FeCo3Zn3O8 (C2/m)

The starting structure is that of Mg3Ni3MnO8 (R-3m), with Mn replaced by Fe, Ni replaced by Co, and Mg replaced by Zn.

Method
VASP relaxed the atoms and the lattice in PBE+U, with PBE PAW potentials (O, Fe_pv, Co, Zn), a 520 eV cutoff, Gaussian smearing of 0.05 eV, U = 5.3 eV on Fe d, U = 3.32 eV on Co d and 5×5×5 k-points along the computed cell's own vectors. The spins are collinear and spin–orbit coupling is left out, so no moment has an orbital part. An atom's moment is the part within a sphere round it, so the atoms' moments needn't add up to the cell's. In a test, such moments on V to Ni lay typically 0.2 to 0.4 μB from measured ordered moments. In a test, a search of spin orders like the one below ended with antiparallel spins for three in four known antiferromagnets, and with parallel ones for seven in eight ferromagnets.

Computing times, on virtual CPUs of a shared Intel Xeon server
Method | k-points | Work | Runs | Total CPU time
PBE+U (VASP) | 5×5×5 | 1 cell of 15 atoms, relaxed | 49 | 47 h
A total includes any relaxation, mostly from another method's geometry, and further runs for band edges, spin states, other properties or references, whose cells and meshes can differ.

The relaxed crystal lies within 0.1 Å of the higher symmetry R-3m. In a test of crystals so near a higher symmetry, about one in twenty had stopped over 1 meV per atom short of its minimum. The PBE+U formation energy is against the pure elements, each relaxed by the same method but with no U on Fe or Co. It includes the fitted corrections of Wang et al. (2021) that the Materials Project uses: −0.687 eV for each O, −2.256 eV for each Fe and −1.638 eV for each Co. In a test on known compounds, such values lay typically 0.05 eV per atom from measured enthalpies, and over 0.18 in one case of ten. It doesn't show whether the crystal is stable against other compounds.

Results
Net spin moment of the 15-atom cell: PBE+U gives 2.12 μB
Formation energy: PBE+U gives −1.422 eV/atom
Volume: PBE+U gives 10.43 Å³ per atom

In PBE+U the state given has antiparallel spins that don't cancel, and no gap or one of under 0.1 eV. Its spins started with sizes of 5 μB on Fe and 4 μB on Co. The crystal was first relaxed from a start with parallel spins, and two other patterns of signs were then tried at that geometry. The lower lay 34 meV per atom of Co or Fe below the first state, so it was relaxed in its turn and was taken further. The first had parallel spins, with a net moment of 13.00 μB for this cell. An order that wasn't tried may lie lower. The same was done from low starting moments on Co, which ended 116 meV per atom higher, with up to 1.0 μB on Co. While the symmetry was kept, the lowest of these states had partly filled d levels and no gap. So it was relaxed again with no symmetry, which lets the d orbitals fill otherwise. That lowered it by 5 meV per atom, and gave the structure and values here. The orders weren't compared again. Any distortions of under 0.02 Å were then averaged out. The crystal started in the space group R-3m and ended in C2/m. That change may belong to this one state at 0 K, and need not be seen in a sample.

Structure
The crystal is monoclinic (C2/m). Its 15-atom cell in extended XYZ format, in Å:
15
Lattice="3.0329 1.7602 4.9194 -3.0329 1.7602 4.9194 0 -3.4874 4.9082" pbc="T T T"
O 0.002 0.015 11.034
O 0.002 0.003 3.684
O 0.002 1.884 8.625
O -1.622 -0.925 8.629
O 1.626 -0.925 8.629
O 0.002 -1.866 6.093
O 1.626 0.943 6.089
O -1.622 0.943 6.089
Fe 0.002 3.513 9.824
Co 0.002 1.769 12.278
Co -1.514 2.633 7.365
Co 1.519 2.633 7.365
Zn 0.002 1.753 4.905
Zn 1.519 0.889 9.819
Zn -1.514 0.889 9.819

Spin moments in μB, in the same order of atoms:
PBE+U: −0.02 −0.02 0.08 0.07 0.07 0.08 0.07 0.07 4.23 2.65 −2.63 −2.63 0.02 −0.01 −0.01